Relaxed structures: TaSe2

The amount of Au in TaSe2 was varied, by putting it in place of one Ta atom (site 1 of 2) in cells of 48 and 12 atoms. In each cell the atoms and the lattice relaxed.

TaSe2 (P63/mmc), relaxed in LDA (VASP):
{"group": "P6_3/mmc", "cell": {"a": 3.398, "c": 24.45}, "sites": [["Se", "4f", "1/3", "2/3", 0.0682], ["Se", "4f", "1/3", "2/3", 0.682], ["Ta", "2a", 0, 0, 0], ["Ta", "2b", 0, 0, 0.25]]}

Au substituting for Ta (site 1 of 2) in TaSe2 (P63/mmc), 6.25% Au, relaxed in r2SCAN+D3(BJ) (our DFT code):
{"group": "C2", "cell": {"a": 12.04, "b": 6.976, "c": 25.225, "beta": 90.19}, "sites": [["Au", "2b", 0, 0.9366, 0.5], ["Se", "4c", 0.0809, 0.252, 0.6845], ["Se", "4c", 0.0812, 0.2379, 0.4424], ["Se", "4c", 0.0814, 0.7557, 0.6844], ["Se", "4c", 0.0819, 0.7559, 0.8165], ["Se", "4c", 0.082, 0.2515, 0.8162], ["Se", "4c", 0.0837, 0.254, 0.0647], ["Se", "4c", 0.0837, 0.7537, 0.0647], ["Se", "4c", 0.0952, 0.7127, 0.4286], ["Se", "4c", 0.1657, 0.0034, 0.1836], ["Se", "4c", 0.1664, 0.5039, 0.9353], ["Se", "4c", 0.1665, 0.0039, 0.9353], ["Se", "4c", 0.1667, 0.0039, 0.3155], ["Se", "4c", 0.1673, 0.5068, 0.5646], ["Se", "4c", 0.1673, 0.5036, 0.1865], ["Se", "4c", 0.1684, 0.5027, 0.3121], ["Se", "4c", 0.17, 0.0032, 0.5645], ["Ta", "2a", 0, 0.0039, 0], ["Ta", "2a", 0, 0.5039, 0], ["Ta", "2b", 0, 0.5067, 0.5], ["Ta", "4c", 0.0008, 0.0031, 0.2497], ["Ta", "4c", 0.0062, 0.5043, 0.7505], ["Ta", "4c", 0.2413, 0.7592, 0.5005], ["Ta", "4c", 0.2452, 0.7428, 0.7506], ["Ta", "4c", 0.2456, 0.2641, 0.7504], ["Ta", "4c", 0.25, 0.7538, 0]]}

Au substituting for Ta (site 1 of 2) in TaSe2 (P63/mmc), 6.25% Au, relaxed in rVV10 (our DFT code):
{"group": "C2", "cell": {"a": 12.216, "b": 7.077, "c": 25.41, "beta": 90.16}, "sites": [["Au", "2a", 0, 0.9352, 0], ["Se", "4c", 0.0809, 0.2529, 0.1838], ["Se", "4c", 0.0814, 0.7561, 0.1841], ["Se", "4c", 0.0816, 0.2379, 0.942], ["Se", "4c", 0.0817, 0.7564, 0.3175], ["Se", "4c", 0.082, 0.2521, 0.3176], ["Se", "4c", 0.0836, 0.2537, 0.5656], ["Se", "4c", 0.0836, 0.7532, 0.5656], ["Se", "4c", 0.0954, 0.7115, 0.9272], ["Se", "4c", 0.1659, 0.0036, 0.6825], ["Se", "4c", 0.1664, 0.5034, 0.4344], ["Se", "4c", 0.1666, 0.0034, 0.4344], ["Se", "4c", 0.1668, 0.0044, 0.8161], ["Se", "4c", 0.1673, 0.5068, 0.0655], ["Se", "4c", 0.1675, 0.5042, 0.6854], ["Se", "4c", 0.1684, 0.5031, 0.8124], ["Se", "4c", 0.1719, 0.0051, 0.066], ["Ta", "2a", 0, 0.5079, 0], ["Ta", "2b", 0, 0.0033, 0.5], ["Ta", "2b", 0, 0.5036, 0.5], ["Ta", "4c", 0.0009, 0.0047, 0.7495], ["Ta", "4c", 0.006, 0.5036, 0.2509], ["Ta", "4c", 0.2395, 0.7612, 0.0008], ["Ta", "4c", 0.2451, 0.2646, 0.2507], ["Ta", "4c", 0.2456, 0.7432, 0.251], ["Ta", "4c", 0.2499, 0.7534, 0.5]]}

Au substituting for Ta (site 1 of 2) in TaSe2 (P63/mmc), 6.25% Au, relaxed in r2SCAN+rVV10 (our DFT code):
{"group": "C2", "cell": {"a": 12.05, "b": 6.983, "c": 25.333, "beta": 90.18}, "sites": [["Au", "2b", 0, 0.9364, 0.5], ["Se", "4c", 0.081, 0.252, 0.6847], ["Se", "4c", 0.0812, 0.2376, 0.4427], ["Se", "4c", 0.0813, 0.7557, 0.685], ["Se", "4c", 0.0818, 0.756, 0.8164], ["Se", "4c", 0.082, 0.2515, 0.8163], ["Se", "4c", 0.0837, 0.254, 0.0645], ["Se", "4c", 0.0837, 0.7536, 0.0645], ["Se", "4c", 0.095, 0.7129, 0.4288], ["Se", "4c", 0.1657, 0.0032, 0.1836], ["Se", "4c", 0.1664, 0.5038, 0.9355], ["Se", "4c", 0.1665, 0.0038, 0.9355], ["Se", "4c", 0.1667, 0.0038, 0.3152], ["Se", "4c", 0.1673, 0.5068, 0.5644], ["Se", "4c", 0.1674, 0.5037, 0.1865], ["Se", "4c", 0.1684, 0.5028, 0.3117], ["Se", "4c", 0.1701, 0.0034, 0.5643], ["Ta", "2a", 0, 0.0038, 0], ["Ta", "2a", 0, 0.5039, 0], ["Ta", "2b", 0, 0.5069, 0.5], ["Ta", "4c", 0.0009, 0.0039, 0.2496], ["Ta", "4c", 0.0062, 0.5034, 0.7507], ["Ta", "4c", 0.2411, 0.7595, 0.5006], ["Ta", "4c", 0.2454, 0.2644, 0.7506], ["Ta", "4c", 0.2456, 0.7424, 0.7508], ["Ta", "4c", 0.25, 0.7538, 0]]}

Au substituting for Ta (site 1 of 2) in TaSe2 (P63/mmc), 6.25% Au, relaxed in HSE06+D3(BJ) (our DFT code):
{"group": "C2", "cell": {"a": 11.82, "b": 6.859, "c": 24.101, "beta": 90.28}, "sites": [["Au", "2b", 0, 0.9335, 0.5], ["Se", "4c", 0.0799, 0.2528, 0.6808], ["Se", "4c", 0.0803, 0.7564, 0.6819], ["Se", "4c", 0.0805, 0.2394, 0.4387], ["Se", "4c", 0.081, 0.7565, 0.8194], ["Se", "4c", 0.0815, 0.252, 0.8201], ["Se", "4c", 0.0839, 0.7533, 0.0683], ["Se", "4c", 0.0839, 0.254, 0.0682], ["Se", "4c", 0.0964, 0.7103, 0.4244], ["Se", "4c", 0.166, 0.0029, 0.1802], ["Se", "4c", 0.1662, 0.5037, 0.9318], ["Se", "4c", 0.1664, 0.0035, 0.9317], ["Se", "4c", 0.1671, 0.0045, 0.567], ["Se", "4c", 0.1674, 0.5095, 0.5683], ["Se", "4c", 0.1674, 0.0037, 0.3187], ["Se", "4c", 0.168, 0.5043, 0.1835], ["Se", "4c", 0.1699, 0.503, 0.3146], ["Ta", "2a", 0, 0.0033, 0], ["Ta", "2a", 0, 0.5039, 0], ["Ta", "2b", 0, 0.5048, 0.5], ["Ta", "4c", 0.0014, 0.0066, 0.2497], ["Ta", "4c", 0.0056, 0.5014, 0.7506], ["Ta", "4c", 0.2409, 0.7564, 0.4998], ["Ta", "4c", 0.2435, 0.2652, 0.7505], ["Ta", "4c", 0.2454, 0.7418, 0.7509], ["Ta", "4c", 0.2499, 0.7537, 0]]}

Au substituting for Ta (site 1 of 2) in TaSe2 (P63/mmc), 25% Au, relaxed in r2SCAN+D3(BJ) (our DFT code):
12
Lattice="3.5064 0 0 -1.7532 3.0366 0 0 0 25.1335" pbc="T T T"
Au 0 0 0
Se 0 2.024 1.566
Se 1.753 1.012 4.665
Ta 0 0 6.299
Se 1.753 1.012 7.94
Se 0 2.024 10.944
Ta 0 0 12.567
Se 1.753 1.012 14.189
Se 0 2.024 17.193
Ta 0 0 18.835
Se 0 2.024 20.468
Se 1.753 1.012 23.567

Au substituting for Ta (site 1 of 2) in TaSe2 (P63/mmc), 25% Au, relaxed in rVV10 (our DFT code):
12
Lattice="3.5639 0 0 -1.7819 3.0864 0 0 0 25.2202" pbc="T T T"
Au 0 0 0
Se 0 2.058 1.619
Se 1.782 1.029 4.65
Ta 0 0 6.313
Se 1.782 1.029 7.985
Se 0 2.058 10.957
Ta 0 0 12.61
Se 1.782 1.029 14.263
Se 0 2.058 17.236
Ta 0 0 18.907
Se 0 2.058 20.57
Se 1.782 1.029 23.601

Au substituting for Ta (site 1 of 2) in TaSe2 (P63/mmc), 25% Au, relaxed in LDA (VASP):
12
Lattice="3.4649 0 0 -1.7325 3.0007 0 0 0 23.9745" pbc="T T T"
Au 0 0 0
Se 0 2 1.569
Se 1.732 1 4.342
Ta 0 0 5.972
Se 1.732 1 7.61
Se 0 2 10.353
Ta 0 0 11.987
Se 1.732 1 13.622
Se 0 2 16.364
Ta 0 0 18.002
Se 0 2 19.633
Se 1.732 1 22.406

Au substituting for Ta (site 1 of 2) in TaSe2 (P63/mmc), 25% Au, relaxed in r2SCAN+rVV10 (our DFT code):
12
Lattice="3.5084 0 0 -1.7542 3.0383 0 0 0 25.2528" pbc="T T T"
Au 0 0 0
Se 0 2.026 1.568
Se 1.754 1.013 4.702
Ta 0 0 6.337
Se 1.754 1.013 7.981
Se 0 2.026 11.002
Ta 0 0 12.626
Se 1.754 1.013 14.251
Se 0 2.026 17.272
Ta 0 0 18.915
Se 0 2.026 20.551
Se 1.754 1.013 23.685

Au substituting for Ta (site 1 of 2) in TaSe2 (P63/mmc), 25% Au, relaxed in HSE06+D3(BJ) (our DFT code):
12
Lattice="3.4536 0 0 -1.7268 2.9909 0 0 0 23.757" pbc="T T T"
Au 0 0 0
Se 0 1.994 1.563
Se 1.727 0.997 4.274
Ta 0 0 5.905
Se 1.727 0.997 7.544
Se 0 1.994 10.246
Ta 0 0 11.878
Se 1.727 0.997 13.511
Se 0 1.994 16.213
Ta 0 0 17.852
Se 0 1.994 19.483
Se 1.727 0.997 22.194
